Cubic LaIrGe from first principles

The starting structure is a calculated one from the Alexandria database (agm002152543).

Our DFT code relaxed the cell in r2SCAN, with our DFT code's soft PAW datasets, plane waves to 500 eV, Gaussian smearing of 0.1 eV. That geometry also served for the hybrid HSE06 (our DFT code) and the hybrid HSEsol+SOC (our DFT code). A copy was also relaxed with PBEsol (our DFT code).

Computing times, on virtual CPUs of a shared AMD EPYC server
Method | k-points | One run
r2SCAN (our DFT code) | 5×5×5 | 65 s on 1 CPU
r2SCAN (VASP) | 5×5×5 | not given
PBEsol (our DFT code) | 5×5×5 | 36 s on 1 CPU
MS-PBEl (VASP) | 5×5×5 | not given
r2SCAN+D3(BJ)-ATM (our DFT code) | 5×5×5 | 44 s on 1 CPU
HSE06 (our DFT code) | 5×5×5 | 1.8 min on 8 CPUs
HSEsol+SOC (our DFT code) | 5×5×5 | 5.9 min on 16 CPUs
One run is the wall time to compute the 12-atom cell from scratch, at fixed geometry with those k-points, plus any analysis of its bands, orbitals and charges, which differs between methods.

HSE06 tends to make a metal's bands too wide and its moments too large, so a GGA is often nearer to measurement. HSEsol+SOC tends to make a metal's bands too wide and its moments too large, so a GGA is often nearer to measurement. HSEsol is HSE06's screened hybrid on PBEsol in place of PBE. The density of states is a broadened average over interpolated bands, and can be 20% or more from the value at the Fermi level itself.

data_LaIrGe
_symmetry_space_group_name_H-M 'P213'
_symmetry_Int_Tables_number 198
_cell_length_a 6.507
_cell_length_b 6.507
_cell_length_c 6.507
_cell_angle_alpha 90
_cell_angle_beta 90
_cell_angle_gamma 90
loop_
_atom_site_label
_atom_site_fract_x
_atom_site_fract_y
_atom_site_fract_z
Ge1 0.4108 0.4108 0.4108
La1 0.1156 0.1156 0.1156
Ir1 0.1861 0.3139 0.6861

Property | Method and value
Formation energy (eV/atom) | r2SCAN gives −0.946, PBEsol gives −0.802
Volume per atom (Å³) | r2SCAN gives 22.96, PBEsol gives 22.44
Bulk modulus (GPa) | PBEsol gives 114
Density of states within 0.4 eV of E_F (states/eV per atom) | r2SCAN gives 0.36, HSE06 gives 0.27, PBEsol gives 0.40, HSEsol+SOC gives 0.28
Shear modulus (GPa) | PBEsol gives 11
Debye temperature from elasticity (K) | PBEsol gives 129
Highest phonon at Γ (cm⁻¹) | PBEsol gives 270

It has no band gap in r2SCAN. It has none in HSE06 or HSEsol+SOC either.

At 0 K, PBEsol finds no imaginary vibration at the zone centre.